CsGeBrCl2 (Cm)

CsGeBrCl2 was derived from CsGeCl3 (R3m) by replacing 33.3% of the Cl by Br in an ordered pattern.

r2SCAN: meta-GGA DFT (VASP), gave the structure
G0W0@LDA: many-body GW (ABINIT), at the r2SCAN geometry
PBE: plane-wave DFT (ABINIT), relaxed for itself

Computing times, on virtual CPUs of a shared server
Method | k-points | One run
r2SCAN (VASP) | 5×5×5 | not given
r2SCAN (GPAW) | 5×5×5 | 2.6 min on 2 CPUs
PBE (ABINIT) | 5×5×5 | not given
SCAN (GPAW) | 5×5×5 | 2.6 min on 2 CPUs
G0W0@LDA (ABINIT) | 2×2×2 | not given
One run is the wall time to compute the 5-atom cell from scratch, at fixed geometry with those k-points, plus any analysis of its bands, orbitals and charges, which differs between methods.

The G0W0@LDA gap is rough, as its k-mesh is coarse. The formation energy's elemental references include the Br2 molecule.

The crystal is monoclinic (Cm). Its primitive cell in POSCAR format:
CsGeBrCl2
1.0
2.2295 3.1929 -3.8416
-4.4417 3.1929 0.01
2.2795 3.2844 3.9482
Br Cl Ge Cs
1 2 1 1
Direct
0.4908 0.4908 0.9687
0.4998 0.9507 0.4923
0.9507 0.4998 0.4923
0.5204 0.5204 0.5067
0.9942 0.9942 0.996

Ge has 2 Br at 2.60 to 3.04 and 4 Cl at 2.36 to 3.12 Å.

At 0 K, the machine-learned potential PET-OMat-S finds it unstable, with imaginary vibration in a supercell of 40 atoms (down to 32i cm⁻¹). Local-orbital LDA in the program SIESTA relaxes the crystal into a higher symmetry, or very nearly so.

Property | r2SCAN | G0W0@LDA | PBE
Band gap (eV) | 1.69 | 2.66 | 1.57
Formation energy (eV/atom) | −1.468 | n/a | −1.347
Volume per atom (Å³) | 33.62 | n/a | 35.22
Harmonic-mean electron mass (m_e) | 0.234 | n/a | n/a
Harmonic-mean hole mass (m_e) | 0.22 | n/a | n/a

In r2SCAN the gap is direct; the valence edge is mainly Ge s, Cl p and Br p; the conduction edge is mainly Ge p. RPBE in the program Quantum ESPRESSO has no result, as it relaxes the crystal to another structure.